Crystal record: InGa7S8 (P3m1)

InGa7S8 was built from InGa7Se8 (P3m1; itself made from GaSe by substitution) by replacing Se by S.

How was it computed?
GPAW relaxed the cell in PBE+D3(BJ), with GPAW's PBE PAW data sets, plane waves to 550 eV, Gaussian smearing of 0.02 eV, D3(BJ) dispersion. A copy was also relaxed with the machine-learned potential SevenNet-0+D3(BJ).

Computing times, on virtual CPUs of a shared server
Method | k-points | One run
PBE+D3(BJ) (GPAW) | 8×8×1 | 2.4 min on 2 CPUs
SevenNet-0+D3(BJ) | n/a | under 1 s on 1 CPU
One run is the wall time to compute the 16-atom cell from scratch, at fixed geometry with those k-points, plus any analysis of its bands, orbitals and charges, which differs between methods.

The formation energy's elemental references include the S8 molecule.

What does the calculation predict?
Band gap (eV): PBE+D3(BJ) gives 1.34
Formation energy (eV/atom): PBE+D3(BJ) gives −0.707, SevenNet-0+D3(BJ) gives −0.699
Volume per atom (Å³): PBE+D3(BJ) gives 22.21, SevenNet-0+D3(BJ) gives 21.93
Bulk modulus (GPa): SevenNet-0+D3(BJ) gives 33

In PBE+D3(BJ) the gap is direct; the valence edge is mainly S p; the conduction edge is mainly Ga s and S s.

What is known of its stability?
At 0 K, SevenNet-0+D3(BJ) finds no imaginary vibration in a supercell of 64 atoms.

Where are the atoms?
The crystal is trigonal (P3m1). Its primitive cell in POSCAR format:
InGa7S8
1.0
-1.8189 3.1505 0
3.6379 0 0
0 0 -31.0092
Ga S In
7 8 1
Direct
0 0 0.9548
0 0 0.5399
0.3333 0.6667 0.7869
0.3333 0.6667 0.7077
0 0 0.4607
0.3333 0.6667 0.293
0.3333 0.6667 0.2138
0.3333 0.6667 0.5749
0.3333 0.6667 0.9197
0.6667 0.3333 0.6728
0.6667 0.3333 0.822
0.3333 0.6667 0.0818
0.3333 0.6667 0.4258
0.6667 0.3333 0.1789
0.6667 0.3333 0.3281
0 0 0.0392